Relaxed structures: SrY2Te4

In SrY2Te4, one Te atom in 16 (next to 4 Y) was replaced by Se or Bi. All runs used one cell of 28 atoms, in which the atoms and the lattice relaxed.

SrY2Te4 (Cmcm), relaxed in r2SCAN (VASP):
{"group": "Cmcm", "cell": {"a": 4.429, "b": 14.475, "c": 15.203}, "sites": [["Sr", "4c", 0, 0.1133, 0.75], ["Te", "4a", 0, 0, 0], ["Te", "4c", 0, 0.447, 0.75], ["Te", "8f", 0, 0.2722, 0.1158], ["Y", "8f", 0, 0.3656, 0.5681]]}

Se substituting for Te (next to 4 Y) in SrY2Te4 (Cmcm), 1 in 16, relaxed in r2SCAN (VASP):
{"group": "P-1", "cell": {"a": 7.515, "b": 8.8, "c": 15.846, "alpha": 73.88, "beta": 84.77, "gamma": 72.99}, "sites": [["Se", "1a", 0, 0, 0], ["Sr", "2i", 0.2303, 0.3191, 0.2492], ["Sr", "2i", 0.233, 0.8149, 0.2512], ["Te", "1c", 0, 0.5, 0], ["Te", "2i", 0.0002, 0.7496, 0.5004], ["Te", "2i", 0.1047, 0.849, 0.7526], ["Te", "2i", 0.1052, 0.3466, 0.7514], ["Te", "2i", 0.4532, 0.0778, 0.1152], ["Te", "2i", 0.4543, 0.9445, 0.3846], ["Te", "2i", 0.456, 0.4433, 0.3843], ["Te", "2i", 0.4633, 0.5784, 0.1143], ["Y", "2i", 0.2583, 0.2094, 0.9341], ["Y", "2i", 0.2615, 0.7255, 0.9357], ["Y", "2i", 0.2666, 0.899, 0.5698], ["Y", "2i", 0.2679, 0.3981, 0.5689]]}

Se substituting for Te (next to 4 Y) in SrY2Te4 (Cmcm), 1 in 16, relaxed in PBEsol (VASP):
{"group": "P-1", "cell": {"a": 7.372, "b": 8.694, "c": 15.63, "alpha": 73.86, "beta": 84.7, "gamma": 72.87}, "sites": [["Se", "1a", 0, 0, 0], ["Sr", "2i", 0.2272, 0.3202, 0.2492], ["Sr", "2i", 0.2296, 0.8155, 0.2511], ["Te", "1c", 0, 0.5, 0], ["Te", "2i", 0.0003, 0.7495, 0.5003], ["Te", "2i", 0.1101, 0.8474, 0.7528], ["Te", "2i", 0.1113, 0.3452, 0.7514], ["Te", "2i", 0.452, 0.0772, 0.1173], ["Te", "2i", 0.4531, 0.9459, 0.3826], ["Te", "2i", 0.4554, 0.4444, 0.3822], ["Te", "2i", 0.4641, 0.577, 0.1162], ["Y", "2i", 0.2594, 0.2081, 0.9351], ["Y", "2i", 0.2625, 0.7253, 0.9369], ["Y", "2i", 0.2678, 0.8993, 0.5689], ["Y", "2i", 0.2694, 0.3982, 0.5677]]}

Bi substituting for Te (next to 4 Y) in SrY2Te4 (Cmcm), 1 in 16, spin-polarized, relaxed in r2SCAN (VASP):
{"group": "P-1", "cell": {"a": 7.572, "b": 8.88, "c": 15.858, "alpha": 73.74, "beta": 85.65, "gamma": 72.94}, "sites": [["Bi", "1a", 0, 0, 0], ["Sr", "2i", 0.2249, 0.5674, 0.7511], ["Sr", "2i", 0.2285, 0.0723, 0.7424], ["Te", "1c", 0, 0.5, 0], ["Te", "2i", 0.0018, 0.2486, 0.5013], ["Te", "2i", 0.1052, 0.0973, 0.2496], ["Te", "2i", 0.1069, 0.6002, 0.2494], ["Te", "2i", 0.4467, 0.6988, 0.8833], ["Te", "2i", 0.4487, 0.1936, 0.8834], ["Te", "2i", 0.457, 0.3296, 0.6151], ["Te", "2i", 0.4574, 0.8267, 0.6152], ["Y", "2i", 0.2676, 0.4673, 0.4318], ["Y", "2i", 0.2684, 0.967, 0.4315], ["Y", "2i", 0.2716, 0.1505, 0.0684], ["Y", "2i", 0.2735, 0.6449, 0.0688]]}

Bi substituting for Te (next to 4 Y) in SrY2Te4 (Cmcm), 1 in 16, spin-polarized, relaxed in PBEsol (VASP) (doubtful):
{"group": "P-1", "cell": {"a": 7.406, "b": 8.758, "c": 15.64, "alpha": 73.74, "beta": 85.61, "gamma": 72.79}, "sites": [["Bi", "1a", 0, 0, 0], ["Sr", "2i", 0.2202, 0.8219, 0.2478], ["Sr", "2i", 0.2232, 0.3201, 0.2473], ["Te", "1c", 0, 0.5, 0], ["Te", "2i", 0.0006, 0.7501, 0.4994], ["Te", "2i", 0.1132, 0.3481, 0.7488], ["Te", "2i", 0.1157, 0.8451, 0.7491], ["Te", "2i", 0.4523, 0.5791, 0.1186], ["Te", "2i", 0.453, 0.446, 0.3816], ["Te", "2i", 0.4532, 0.946, 0.3816], ["Te", "2i", 0.4535, 0.0763, 0.1182], ["Y", "2i", 0.2691, 0.2169, 0.9332], ["Y", "2i", 0.2713, 0.7146, 0.9333], ["Y", "2i", 0.2715, 0.3989, 0.5666], ["Y", "2i", 0.2716, 0.8989, 0.5663]]}
